Relaxed structures: CaPd2SiAs

In CaPd2SiAs, a fraction x of the Si atoms was replaced by Ge. Every composition used one cell of 10 atoms with 2 of these sites, and the atoms and the lattice relaxed.

CaPd2SiAs (Fmm2), relaxed in r2SCAN (our DFT code) (doubtful: the k-mesh, or the interpolation on it, may be too coarse):
{"group": "Fmm2", "cell": {"a": 5.921, "b": 5.951, "c": 10.188}, "sites": [["As", "4a", 0, 0, 0.3938], ["Ca", "4a", 0, 0, 0.9994], ["Pd", "8b", 0.25, 0.25, 0.2431], ["Si", "4a", 0, 0, 0.6252]]}

CaPd2SiAs (Fmm2), relaxed in PBEsol (our DFT code) (doubtful: the k-mesh, or the interpolation on it, may be too coarse):
{"group": "Fmm2", "cell": {"a": 5.897, "b": 5.926, "c": 10.067}, "sites": [["As", "4a", 0, 0, 0.391], ["Ca", "4a", 0, 0, 0.9994], ["Pd", "8b", 0.25, 0.25, 0.2443], ["Si", "4a", 0, 0, 0.6256]]}

CaPd2SiAs (Fmm2), relaxed in OFR2 (VASP) (doubtful: the k-mesh, or the interpolation on it, may be too coarse):
{"group": "Fmm2", "cell": {"a": 5.894, "b": 5.92, "c": 10.148}, "sites": [["As", "4a", 0, 0, 0.3927], ["Ca", "4a", 0, 0, 0.9995], ["Pd", "8b", 0.25, 0.25, 0.2436], ["Si", "4a", 0, 0, 0.6252]]}

CaPd2SiAs (Fmm2), relaxed in HISS (our DFT code) (doubtful: the k-mesh, or the interpolation on it, may be too coarse):
{"group": "Fmm2", "cell": {"a": 5.914, "b": 5.991, "c": 10.059}, "sites": [["As", "4a", 0, 0, 0.3934], ["Ca", "4a", 0, 0, 0.999], ["Pd", "8b", 0.25, 0.25, 0.2437], ["Si", "4a", 0, 0, 0.6248]]}

CaPd2SiAs (Fmm2), relaxed in HSE06 (our DFT code) (doubtful: the k-mesh, or the interpolation on it, may be too coarse):
{"group": "Fmm2", "cell": {"a": 5.949, "b": 5.994, "c": 10.063}, "sites": [["As", "4a", 0, 0, 0.3918], ["Ca", "4a", 0, 0, 0.9992], ["Pd", "8b", 0.25, 0.25, 0.2439], ["Si", "4a", 0, 0, 0.6258]]}

Ca2Pd4SiGeAs2 (Amm2), relaxed in OFR2 (VASP) (doubtful: the k-mesh, or the interpolation on it, may be too coarse):
{"group": "Amm2", "cell": {"a": 6.018, "b": 5.956, "c": 10.113}, "sites": [["As", "2a", 0, 0, 0.618], ["As", "2b", 0.5, 0, 0.1077], ["Ca", "2a", 0, 0, 0.9992], ["Ca", "2b", 0.5, 0, 0.5012], ["Ge", "2a", 0, 0, 0.3768], ["Pd", "8f", 0.2569, 0.2467, 0.7538], ["Si", "2b", 0.5, 0, 0.8729]]}

Ca2Pd4SiGeAs2 (Amm2), relaxed in HISS (our DFT code) (doubtful: the k-mesh, or the interpolation on it, may be too coarse):
{"group": "Amm2", "cell": {"a": 6.088, "b": 6.029, "c": 9.965}, "sites": [["As", "2a", 0, 0, 0.6197], ["As", "2b", 0.5, 0, 0.1082], ["Ca", "2a", 0, 0, 0.9994], ["Ca", "2b", 0.5, 0, 0.5016], ["Ge", "2a", 0, 0, 0.3769], ["Pd", "8f", 0.2575, 0.2455, 0.7534], ["Si", "2b", 0.5, 0, 0.8715]]}

CaPd2GeAs (Fmm2), relaxed in r2SCAN (our DFT code) (doubtful: the k-mesh, or the interpolation on it, may be too coarse):
{"group": "Fmm2", "cell": {"a": 6.055, "b": 6.101, "c": 10.172}, "sites": [["As", "4a", 0, 0, 0.6169], ["Ca", "4a", 0, 0, 0.0006], ["Ge", "4a", 0, 0, 0.3753], ["Pd", "8b", 0.25, 0.25, 0.2514]]}

CaPd2GeAs (Fmm2), relaxed in PBEsol (our DFT code) (doubtful: the k-mesh, or the interpolation on it, may be too coarse):
{"group": "Fmm2", "cell": {"a": 6.033, "b": 6.072, "c": 10.062}, "sites": [["As", "4a", 0, 0, 0.6192], ["Ca", "4a", 0, 0, 0.0004], ["Ge", "4a", 0, 0, 0.375], ["Pd", "8b", 0.25, 0.25, 0.2505]]}

CaPd2GeAs (Fmm2), relaxed in OFR2 (VASP) (doubtful: the k-mesh, or the interpolation on it, may be too coarse):
{"group": "Fmm2", "cell": {"a": 6.025, "b": 6.068, "c": 10.132}, "sites": [["As", "4a", 0, 0, 0.6175], ["Ca", "4a", 0, 0, 0.0005], ["Ge", "4a", 0, 0, 0.3754], ["Pd", "8b", 0.25, 0.25, 0.2511]]}
